Relaxed structures: NaMg2AlS4

In NaMg2AlS4, a fraction x of the S atoms was replaced by Se. Every composition used one cell of 8 atoms with 4 of these sites, and the atoms and the lattice relaxed.

NaMg2AlS4 (I-42m), relaxed in PBEsol (VASP):
{"group": "I-42m", "cell": {"a": 6.019, "c": 9.904}, "sites": [["Al", "2b", 0, 0, 0.5], ["Mg", "4d", 0, 0.5, 0.25], ["Na", "2a", 0, 0, 0], ["S", "8i", 0.2185, 0.2185, 0.6283]]}

NaMg2AlS4 (I-42m), relaxed in vdW-DF2 (VASP):
{"group": "I-42m", "cell": {"a": 5.972, "c": 10.6}, "sites": [["Al", "2b", 0, 0, 0.5], ["Mg", "4d", 0, 0.5, 0.25], ["Na", "2a", 0, 0, 0], ["S", "8i", 0.2198, 0.2198, 0.6268]]}

NaMg2AlS4 (I-42m), relaxed in WC (SIESTA):
{"group": "I-42m", "cell": {"a": 6.147, "c": 9.584}, "sites": [["Al", "2b", 0, 0, 0.5], ["Mg", "4d", 0, 0.5, 0.25], ["Na", "2a", 0, 0, 0], ["S", "8i", 0.2198, 0.2198, 0.6278]]}

NaMg2AlSe2S2 (Fmm2), relaxed in vdW-DF2 (VASP) (doubtful: it relaxed to a cell whose proportions differ from the given one's by over 8%):
{"group": "Fmm2", "cell": {"a": 8.6, "b": 8.743, "c": 10.93}, "sites": [["Al", "4a", 0, 0, 0.4949], ["Mg", "8b", 0.25, 0.25, 0.258], ["Na", "4a", 0, 0, 0.9843], ["S", "8c", 0, 0.2162, 0.3746], ["Se", "8d", 0.2276, 0, 0.6278]]}

NaMg2AlSe2S2 (Fmm2), relaxed in r2SCAN (GPAW):
{"group": "Fmm2", "cell": {"a": 8.585, "b": 8.749, "c": 10.413}, "sites": [["Al", "4a", 0, 0, 0.4954], ["Mg", "8b", 0.25, 0.25, 0.2581], ["Na", "4a", 0, 0, 0.982], ["S", "8c", 0, 0.2145, 0.3742], ["Se", "8d", 0.2253, 0, 0.629]]}

NaMg2AlSe2S2 (Fmm2), relaxed in HSE06 (VASP):
{"group": "Fmm2", "cell": {"a": 8.564, "b": 8.7, "c": 10.494}, "sites": [["Al", "4a", 0, 0, 0.495], ["Mg", "8b", 0.25, 0.25, 0.258], ["Na", "4a", 0, 0, 0.9841], ["S", "8c", 0, 0.2144, 0.3738], ["Se", "8d", 0.2244, 0, 0.6287]]}

NaMg2AlSe2S2 (Fmm2), relaxed in WC (SIESTA):
{"group": "Fmm2", "cell": {"a": 8.776, "b": 8.924, "c": 10.004}, "sites": [["Al", "4a", 0, 0, 0.4954], ["Mg", "8b", 0.25, 0.25, 0.2596], ["Na", "4a", 0, 0, 0.9791], ["S", "8c", 0, 0.2162, 0.3746], ["Se", "8d", 0.2272, 0, 0.6285]]}

NaMg2AlSe3S (Cm), relaxed in HSE06 (VASP):
{"group": "Cm", "cell": {"a": 8.765, "b": 8.695, "c": 6.839, "beta": 128.79}, "sites": [["Al", "2a", 0.4958, 0, 0.0051], ["Mg", "4b", 0.4964, 0.2432, 0.4922], ["Na", "2a", 0.0187, 0, 0.0154], ["S", "2a", 0.4115, 0, 0.2564], ["Se", "2a", 0.3434, 0.5, 0.2505], ["Se", "4b", 0.3689, 0.2225, 0.7441]]}

NaMg2AlSe4 (I-42m), relaxed in vdW-DF2 (VASP):
{"group": "I-42m", "cell": {"a": 6.295, "c": 11.29}, "sites": [["Al", "2b", 0, 0, 0.5], ["Mg", "4d", 0, 0.5, 0.25], ["Na", "2a", 0, 0, 0], ["Se", "8i", 0.2235, 0.2235, 0.6265]]}

NaMg2AlSe4 (I-42m), relaxed in WC (SIESTA):
{"group": "I-42m", "cell": {"a": 6.344, "c": 10.586}, "sites": [["Al", "2b", 0, 0, 0.5], ["Mg", "4d", 0, 0.5, 0.25], ["Na", "2a", 0, 0, 0], ["Se", "8i", 0.2229, 0.2229, 0.6263]]}
